Relaxed structures: BeSO4

Biaxial strain was applied to BeSO4 in the (001) plane. Positive strain is tensile. The atoms and the rest of the lattice relaxed, so that the only stress is the imposed one.

BeSO4 (I-4), -2.4% biaxial strain in the (001) plane, relaxed in PBEsol (Quantum ESPRESSO):
{"group": "I-4", "cell": {"a": 4.419, "c": 7.025}, "sites": [["Be", "2d", 0, 0.5, 0.75], ["O", "8g", 0.1454, 0.2351, 0.8807], ["S", "2a", 0, 0, 0]]}

BeSO4 (I-4), -2.4% biaxial strain in the (001) plane, relaxed in LDA (VASP):
{"group": "I-4", "cell": {"a": 4.324, "c": 6.966}, "sites": [["Be", "2d", 0, 0.5, 0.75], ["O", "8g", 0.1514, 0.2358, 0.8805], ["S", "2a", 0, 0, 0]]}

BeSO4 (I-4), -1.2% biaxial strain in the (001) plane, relaxed in PBEsol (Quantum ESPRESSO):
{"group": "I-4", "cell": {"a": 4.473, "c": 6.977}, "sites": [["Be", "2d", 0, 0.5, 0.75], ["O", "8g", 0.1404, 0.2346, 0.8802], ["S", "2a", 0, 0, 0]]}

BeSO4 (I-4), -1.2% biaxial strain in the (001) plane, relaxed in LDA (VASP):
{"group": "I-4", "cell": {"a": 4.377, "c": 6.917}, "sites": [["Be", "2d", 0, 0.5, 0.75], ["O", "8g", 0.1465, 0.2354, 0.88], ["S", "2a", 0, 0, 0]]}

BeSO4 (I-4), +1.2% biaxial strain in the (001) plane, relaxed in PBEsol (Quantum ESPRESSO):
{"group": "I-4", "cell": {"a": 4.582, "c": 6.885}, "sites": [["Be", "2d", 0, 0.5, 0.75], ["O", "8g", 0.1304, 0.2337, 0.8792], ["S", "2a", 0, 0, 0]]}

BeSO4 (I-4), +1.2% biaxial strain in the (001) plane, relaxed in LDA (VASP):
{"group": "I-4", "cell": {"a": 4.484, "c": 6.823}, "sites": [["Be", "2d", 0, 0.5, 0.75], ["O", "8g", 0.1367, 0.2345, 0.879], ["S", "2a", 0, 0, 0]]}

BeSO4 (I-4), +2.4% biaxial strain in the (001) plane, relaxed in PBEsol (Quantum ESPRESSO):
{"group": "I-4", "cell": {"a": 4.636, "c": 6.84}, "sites": [["Be", "2d", 0, 0.5, 0.75], ["O", "8g", 0.1253, 0.2332, 0.8787], ["S", "2a", 0, 0, 0]]}

BeSO4 (I-4), +2.4% biaxial strain in the (001) plane, relaxed in LDA (VASP):
{"group": "I-4", "cell": {"a": 4.537, "c": 6.777}, "sites": [["Be", "2d", 0, 0.5, 0.75], ["O", "8g", 0.1317, 0.234, 0.8785], ["S", "2a", 0, 0, 0]]}

BeSO4 (I-4), +2.4% biaxial strain in the (001) plane, other dimensions held, relaxed in PBEsol (Quantum ESPRESSO):
{"group": "I-4", "cell": {"a": 4.636, "c": 6.931}, "sites": [["Be", "2d", 0, 0.5, 0.75], ["O", "8g", 0.1226, 0.234, 0.8796], ["S", "2a", 0, 0, 0]]}

BeSO4 (I-4), +2.4% biaxial strain in the (001) plane, other dimensions held, relaxed in LDA (VASP):
{"group": "I-4", "cell": {"a": 4.537, "c": 6.869}, "sites": [["Be", "2d", 0, 0.5, 0.75], ["O", "8g", 0.1288, 0.2348, 0.8794], ["S", "2a", 0, 0, 0]]}
